Trigonal ZnAl2HfO6 from first principles

ZnAl2HfO6 was modelled from ZnAl2SnO6 (R3; itself made from BiFeO3 by substitution) by replacing Sn by Hf.

The geometry is from r2SCAN (our DFT code, 500 eV cutoff) under symmetry constraints. Single-point runs followed with G0W0@HSE06 (VASP). Values from PBEsol (our DFT code) follow a separate relaxation.

Computing times, on virtual CPUs of a shared Intel Xeon server
Method | k-points | One run
r2SCAN (our DFT code) | 6×6×6 | 80 s on 1 CPU
PBEsol (our DFT code) | 6×6×6 | 56 s on 1 CPU
r2SCAN+D3(BJ)-ATM (our DFT code) | 6×6×6 | 46 s on 1 CPU
HLE17 (VASP) | 6×6×6 | not given
HSE06 (VASP) | 4×4×4 | not given
DD-r2SCANH (our DFT code) | 4×4×4 | 3.4 min on 1 CPU
G0W0@HSE06 (VASP) | 4×4×4 | not given
QSGW (VASP) | 3×3×3 | not given
RPA@r2SCAN (VASP) | n/a | not given
G0W0+BSE (VASP) | 6×6×6 | not given
One run is the wall time to compute the 10-atom cell from scratch, at fixed geometry with those k-points, plus any analysis of its bands, orbitals and charges, which differs between methods. One run of DD-r2SCANH (our DFT code) leaves out the run for its permittivity. The time of a method with +BSE in its name includes its semilocal bands and screening, but not the run whose gap it borrows. The RPA's time for a cell covers about twenty starts of its program, on the primitive cell and several k-meshes, which count as one run.

The G0W0@HSE06 gap is rough, as its basis and k-mesh aren't fully converged.

Property | r2SCAN | G0W0@HSE06 | PBEsol
Band gap (eV) | 4.94 | 6.82 | 4.18
Formation energy (eV/atom) | −3.030 | n/a | −2.822
Volume per atom (Å³) | 9.70 | n/a | 9.71
Mean static permittivity | 14.8 | n/a | 15.6
Bulk modulus (GPa) | n/a | n/a | 193
Harmonic-mean electron mass (m_e) | 0.466 | n/a | 0.415

In r2SCAN the gap is indirect; the valence edge is mainly O p. QSGW tends to overestimate gaps. The self-consistent QSGW in the program VASP gives a band gap of 7.45 eV. HLE17 in the program VASP disagrees on the harmonic-mean electron mass, giving 0.632 m_e. Excitons were added by the Bethe-Salpeter equation (G0W0+BSE, in VASP), on PBEsol bands moved rigidly to the gap of G0W0@HSE06. The equation's k-mesh and limited bands can put its refractive index 5% off, or 10% near the absorption edge. Too narrow a borrowed gap puts the excitons too low by as much, and an index too high. In G0W0+BSE, the mean refractive index at 589 nm is 1.97.

At 0 K, r2SCAN finds no imaginary vibration at the zone centre. The RPA's numerical error is about 5 meV per atom in a crystal with a clear gap and 15 in one without, or at times three times that, so it doesn't resolve smaller differences. In RPA@r2SCAN (VASP), at the r2SCAN geometry, this crystal's formation energy from the elements is −3.091 eV/atom.

The crystal is trigonal, R3 (No. 146, hexagonal axes), with a = 5.041 Å, c = 13.230 Å. Its sites are O 9b (0.6231, 0.0163, 0.2225), 9b (0.0544, 0.3435, 0.0582); Al 3a (0, 0, 0.4856), 3a (0, 0, 0.9853); Zn 3a (0, 0, 0.2631); Hf 3a (0, 0, 0.7697). Hf has 6 O at 2.02 to 2.18 Å; Al has 6 O at 1.88 to 1.97 Å; Zn has 6 O at 2.02 to 2.29 Å.